Relaxed structures: PtPd8As2

Films of PtPd8As2 with (110) faces were cut to different thicknesses. Each has the bulk's composition, and bare surfaces. Indices refer to the conventional cell of the ordered crystal (C2/m). The in-plane lattice was held at the bulk's, and all atoms relaxed.

PtPd8As2 (C2/m), relaxed in PBEsol:
{"group": "C2/m", "cell": {"a": 13.916, "b": 4.017, "c": 6.38, "beta": 113.47}, "sites": [["As", "4i", 0.1984, 0.5, 0.6671], ["Pd", "4i", 0.039, 0.5, 0.7437], ["Pd", "4i", 0.0993, 0, 0.4693], ["Pd", "4i", 0.1607, 0.5, 0.2373], ["Pd", "4i", 0.178, 0, 0.9397], ["Pt", "2a", 0, 0, 0]]}

The (110) surface of PtPd8As2 (C2/m), 3.8 Å film, relaxed in r2SCAN:
11
Lattice="6.4165 -0.0504 0 -2.8388 6.7877 0 0 0 16.5329" pbc="T T F"
Pd -1.168 6.672 6.724
As 0.482 5.022 6.912
Pd -1.331 3.474 7.321
Pd 2.892 5.166 7.425
Pd 2.464 2.248 8.176
Pt -0.01 1.22 8.266
Pd 3.934 0.141 8.357
Pd 0.667 4.011 9.108
Pd -1.527 5.752 9.211
As 3.076 4.154 9.621
Pd 4.727 2.504 9.809

The (110) surface of PtPd8As2 (C2/m), 3.8 Å film, relaxed in PBEsol:
11
Lattice="6.3794 -0.0008 0 -2.7706 6.691 0 0 0 16.5329" pbc="T T F"
Pd -1.073 6.62 6.731
As 0.531 4.932 6.959
Pd -1.319 3.426 7.36
Pd 2.938 5.184 7.388
Pd 2.474 2.262 8.129
Pt 0 1.206 8.266
Pd 3.905 0.149 8.404
Pd 0.671 3.918 9.144
Pd -1.452 5.677 9.173
As 3.077 4.17 9.574
Pd 4.681 2.482 9.801

The (110) surface of PtPd8As2 (C2/m), 7.7 Å film, relaxed in r2SCAN:
22
Lattice="6.4165 -0.0504 0 -2.8388 6.7877 0 0 0 20.3646" pbc="T T F"
Pd -1.091 6.667 6.549
As 0.215 4.714 7.278
Pd 4.754 3.131 7.519
Pd 2.542 5.322 7.566
Pd 1.973 2.579 7.747
Pt -0.178 1.043 8.012
Pd 3.622 0.441 8.567
Pd -1.494 5.64 8.912
As 3.265 3.793 9.455
Pd 0.775 4.176 9.763
Pd 5.001 2.245 10.148
Pd 1.387 1.363 10.217
Pd 2.774 6.22 10.602
As 0.285 6.603 10.909
Pd -1.373 4.807 11.452
Pd 2.766 3.167 11.798
Pt 0.149 2.615 12.352
Pd 4.415 1.029 12.617
Pd 1.634 0.477 12.845
Pd 1.007 5.074 12.798
As 3.334 5.682 13.087
Pd 4.641 3.729 13.815

The (110) surface of PtPd8As2 (C2/m), 7.7 Å film, relaxed in PBEsol:
22
Lattice="6.3794 -0.0008 0 -2.7706 6.691 0 0 0 20.3646" pbc="T T F"
Pd -0.969 6.598 6.593
As 0.266 4.564 7.301
Pd 4.687 3.129 7.544
Pd 2.557 5.296 7.625
Pd 1.935 2.595 7.75
Pt -0.165 1.034 8.003
Pd 3.61 0.537 8.568
Pd -1.398 5.561 8.914
As 3.273 3.789 9.49
Pd 0.811 4.13 9.841
Pd 1.355 1.358 10.204
Pd 5.024 2.259 10.161
Pd 2.797 6.179 10.524
As 0.336 6.519 10.874
Pd -1.373 4.748 11.451
Pd 2.769 3.08 11.797
Pt 0.165 2.584 12.361
Pd 4.444 1.022 12.615
Pd 1.052 5.012 12.74
Pd 1.692 0.488 12.821
As 3.343 5.744 13.064
Pd 4.577 3.71 13.771

The (110) surface of PtPd8As2 (C2/m), 11.5 Å film, relaxed in r2SCAN:
33
Lattice="6.4165 -0.0504 0 -2.8388 6.7877 0 0 0 24.1964" pbc="T T F"
Pd -1.394 6.616 6.564
As 0.125 4.864 7.163
Pd 2.559 5.254 7.277
Pd 4.783 3.17 7.503
Pd 2.076 2.322 7.673
Pt -0.27 1.052 8.241
Pd 3.607 0.106 8.51
Pd -1.696 5.638 9.011
As 3.019 3.868 9.244
Pd 0.463 3.794 9.453
Pd 4.512 2.192 10.091
Pd 1.667 1.3 10.234
As 0.309 6.277 10.915
Pd 2.786 6.51 10.882
Pd -1.387 4.615 11.467
Pd 2.432 3.62 11.597
Pt -0.019 2.439 12.098
Pd 3.946 1.208 12.599
Pd 1.349 0.263 12.73
Pd 0.754 5.105 13.315
As 3.23 5.338 13.281
Pd 4.712 3.528 13.963
Pd 1.866 2.636 14.105
Pd 5.916 1.034 14.743
As 3.359 0.96 14.953
Pd -1.181 6.028 15.185
Pd 2.772 4.722 15.687
Pt 0.232 3.827 15.955
Pd 4.302 2.506 16.523
Pd 1.596 1.658 16.693
Pd 0.981 6.361 16.919
As 6.253 -0.036 17.033
Pd -1.483 5.05 17.632

The (110) surface of PtPd8As2 (C2/m), 11.5 Å film, relaxed in PBEsol:
33
Lattice="6.3794 -0.0008 0 -2.7706 6.691 0 0 0 24.1964" pbc="T T F"
Pd -1.075 6.68 6.659
As 0.4 4.833 7.224
Pd 2.831 5.334 7.285
Pd 4.923 3.311 7.562
Pd 2.265 2.477 7.8
Pt -0.087 1.169 8.287
Pd 3.784 0.206 8.52
Pd -1.439 5.671 9.041
As 3.12 4.097 9.378
Pd 0.558 3.763 9.555
Pd 4.528 2.277 10.073
Pd 1.81 1.351 10.3
Pd 2.909 6.495 10.789
As 0.433 6.121 10.882
Pd -1.359 4.568 11.476
Pd 2.442 3.64 11.689
Pt 0 2.412 12.098
Pd 3.937 1.183 12.508
Pd 1.359 0.256 12.72
As 3.175 5.393 13.314
Pd 0.699 5.019 13.407
Pd 4.569 3.472 13.897
Pd 1.851 2.546 14.124
Pd 5.821 1.06 14.641
As 3.259 0.726 14.819
Pd -1.332 5.844 15.156
Pd 2.595 4.617 15.677
Pt 0.086 3.655 15.909
Pd 4.114 2.346 16.396
Pd 1.456 1.512 16.634
Pd 0.777 6.18 16.911
As 3.208 6.681 16.972
Pd -1.697 4.835 17.538
